Relaxed structures: SnSi7Ge8

Biaxial strain was applied to SnSi7Ge8 in the (100) plane. Positive strain is tensile. Indices refer to the conventional cell of the ordered crystal (Cm). On the cubic axes of the simpler crystal in which Si and Sn aren't told apart, (100) is of the type {111}. The atoms and the rest of the lattice relaxed, so that the only stress is the imposed one.

SnSi7Ge8 (Cm), -2.4% biaxial strain in the (100) plane, relaxed in PBE:
{"group": "Cm", "cell": {"a": 13.404, "b": 3.913, "c": 13.57, "beta": 99.65}, "sites": [["Ge", "2a", 0.0479, 0.5, 0.0914], ["Ge", "2a", 0.0628, 0, 0.8416], ["Ge", "2a", 0.0651, 0.5, 0.5941], ["Ge", "2a", 0.0683, 0, 0.3464], ["Ge", "2a", 0.3128, 0.5, 0.9553], ["Ge", "2a", 0.3137, 0, 0.7157], ["Ge", "2a", 0.3164, 0.5, 0.473], ["Ge", "2a", 0.322, 0, 0.2345], ["Si", "2a", 0.0012, 0, 0.5008], ["Si", "2a", 0.0024, 0.5, 0.2547], ["Si", "2a", 0.2467, 0, 0.8673], ["Si", "2a", 0.2498, 0.5, 0.625], ["Si", "2a", 0.252, 0, 0.3827], ["Si", "2a", 0.4942, 0.5, 0.9947], ["Si", "2a", 0.4984, 0, 0.7484], ["Sn", "2a", 0.2469, 0.5, 0.1245]]}

SnSi7Ge8 (Cm), -1.2% biaxial strain in the (100) plane, relaxed in PBE:
{"group": "Cm", "cell": {"a": 13.347, "b": 3.961, "c": 13.736, "beta": 99.81}, "sites": [["Ge", "2a", 0.0476, 0.5, 0.0914], ["Ge", "2a", 0.0623, 0, 0.8415], ["Ge", "2a", 0.0645, 0.5, 0.594], ["Ge", "2a", 0.0675, 0, 0.3463], ["Ge", "2a", 0.3123, 0.5, 0.9552], ["Ge", "2a", 0.3131, 0, 0.7155], ["Ge", "2a", 0.3157, 0.5, 0.473], ["Ge", "2a", 0.3211, 0, 0.2344], ["Si", "2a", 0.0015, 0, 0.5009], ["Si", "2a", 0.0027, 0.5, 0.2546], ["Si", "2a", 0.2473, 0, 0.8673], ["Si", "2a", 0.2503, 0.5, 0.625], ["Si", "2a", 0.2523, 0, 0.3829], ["Si", "2a", 0.4948, 0.5, 0.995], ["Si", "2a", 0.4989, 0, 0.7485], ["Sn", "2a", 0.2479, 0.5, 0.1246]]}

SnSi7Ge8 (Cm), +1.2% biaxial strain in the (100) plane, relaxed in PBE:
{"group": "Cm", "cell": {"a": 13.244, "b": 4.057, "c": 14.07, "beta": 100.13}, "sites": [["Ge", "2a", 0.0471, 0.5, 0.0914], ["Ge", "2a", 0.0615, 0, 0.8413], ["Ge", "2a", 0.0636, 0.5, 0.5938], ["Ge", "2a", 0.0663, 0, 0.3462], ["Ge", "2a", 0.3114, 0.5, 0.9549], ["Ge", "2a", 0.3122, 0, 0.7152], ["Ge", "2a", 0.3146, 0.5, 0.4729], ["Ge", "2a", 0.3195, 0, 0.2342], ["Si", "2a", 0.0023, 0, 0.5012], ["Si", "2a", 0.0033, 0.5, 0.2545], ["Si", "2a", 0.2484, 0, 0.8671], ["Si", "2a", 0.2513, 0.5, 0.6251], ["Si", "2a", 0.253, 0, 0.3831], ["Si", "2a", 0.4959, 0.5, 0.9954], ["Si", "2a", 0.4999, 0, 0.7487], ["Sn", "2a", 0.2499, 0.5, 0.125]]}

SnSi7Ge8 (Cm), +2.4% biaxial strain in the (100) plane, relaxed in PBE:
{"group": "Cm", "cell": {"a": 13.196, "b": 4.105, "c": 14.237, "beta": 100.29}, "sites": [["Ge", "2a", 0.0467, 0.5, 0.0913], ["Ge", "2a", 0.0611, 0, 0.8412], ["Ge", "2a", 0.0631, 0.5, 0.5937], ["Ge", "2a", 0.0657, 0, 0.3461], ["Ge", "2a", 0.311, 0.5, 0.9548], ["Ge", "2a", 0.3118, 0, 0.7151], ["Ge", "2a", 0.3141, 0.5, 0.4728], ["Ge", "2a", 0.3187, 0, 0.2341], ["Si", "2a", 0.0003, 0.5, 0.7487], ["Si", "2a", 0.0027, 0, 0.5013], ["Si", "2a", 0.0036, 0.5, 0.2545], ["Si", "2a", 0.249, 0, 0.8671], ["Si", "2a", 0.2518, 0.5, 0.6251], ["Si", "2a", 0.2534, 0, 0.3832], ["Si", "2a", 0.4964, 0.5, 0.9956], ["Sn", "2a", 0.2507, 0.5, 0.1252]]}

SnSi7Ge8 (Cm), +2.4% biaxial strain in the (100) plane, other dimensions held, relaxed in PBE:
{"group": "Cm", "cell": {"a": 13.302, "b": 4.105, "c": 14.237, "beta": 100.22}, "sites": [["Ge", "2a", 0.0471, 0.5, 0.0914], ["Ge", "2a", 0.0614, 0, 0.8412], ["Ge", "2a", 0.0634, 0.5, 0.5938], ["Ge", "2a", 0.066, 0, 0.3462], ["Ge", "2a", 0.3113, 0.5, 0.955], ["Ge", "2a", 0.312, 0, 0.7152], ["Ge", "2a", 0.3144, 0.5, 0.4728], ["Ge", "2a", 0.3191, 0, 0.2341], ["Si", "2a", 0.0001, 0.5, 0.7486], ["Si", "2a", 0.0024, 0, 0.5013], ["Si", "2a", 0.0032, 0.5, 0.2545], ["Si", "2a", 0.2488, 0, 0.8671], ["Si", "2a", 0.2515, 0.5, 0.6251], ["Si", "2a", 0.2532, 0, 0.3831], ["Si", "2a", 0.4961, 0.5, 0.9955], ["Sn", "2a", 0.2503, 0.5, 0.1252]]}
